Relaxed structures: Mo3S5Se

In Mo3S5Se, every Mo atom was replaced by Ti, W or Pt. Each began in the structure of Mo3S5Se, and the atoms and the lattice relaxed within its symmetry.

Ti3S5Se (R3), relaxed in r2SCAN+rVV10 (VASP):
{"group": "R3", "cell": {"a": 5.946, "c": 17.422}, "sites": [["S", "3a", 0, 0, 0.0794], ["S", "3a", 0, 0, 0.7461], ["S", "9b", 0.0034, 0.3363, 0.919], ["Se", "3a", 0, 0, 0.4223], ["Ti", "9b", 0.0042, 0.6709, 0.6651]]}

Ti3S5Se (R3), relaxed in rev-vdW-DF2 (VASP):
{"group": "R3", "cell": {"a": 5.894, "c": 17.246}, "sites": [["S", "3a", 0, 0, 0.2516], ["S", "3a", 0, 0, 0.9183], ["S", "9b", 0.0004, 0.3305, 0.7499], ["Se", "3a", 0, 0, 0.5753], ["Ti", "9b", 0.0045, 0.6712, 0.0017]]}

Pt3S5Se (R3), relaxed in r2SCAN+rVV10 (VASP):
{"group": "R3", "cell": {"a": 6.203, "c": 15.545}, "sites": [["Pt", "9b", 0.0039, 0.6703, 0.0009], ["S", "3a", 0, 0, 0.256], ["S", "3a", 0, 0, 0.923], ["S", "9b", 0.0007, 0.3296, 0.746], ["Se", "3a", 0, 0, 0.5803]]}

Pt3S5Se (R3), held on the lattice of Mo3S5Se, relaxed in r2SCAN+rVV10 (VASP):
{"group": "R3", "cell": {"a": 5.715, "c": 18.19}, "sites": [["Pt", "9b", 0.0026, 0.6691, 0.001], ["S", "3a", 0, 0, 0.2585], ["S", "3a", 0, 0, 0.9253], ["S", "9b", 0.0005, 0.3312, 0.7438], ["Se", "3a", 0, 0, 0.5818]]}

Pt3S5Se (R3), held on the lattice of Mo3S5Se, relaxed in rev-vdW-DF2 (VASP):
{"group": "R3", "cell": {"a": 5.656, "c": 18.133}, "sites": [["Pt", "9b", 0.0003, 0.6647, 0.3322], ["S", "3a", 0, 0, 0.0769], ["S", "3a", 0, 0, 0.7439], ["S", "9b", 0.0024, 0.335, 0.9203], ["Se", "3a", 0, 0, 0.4217]]}
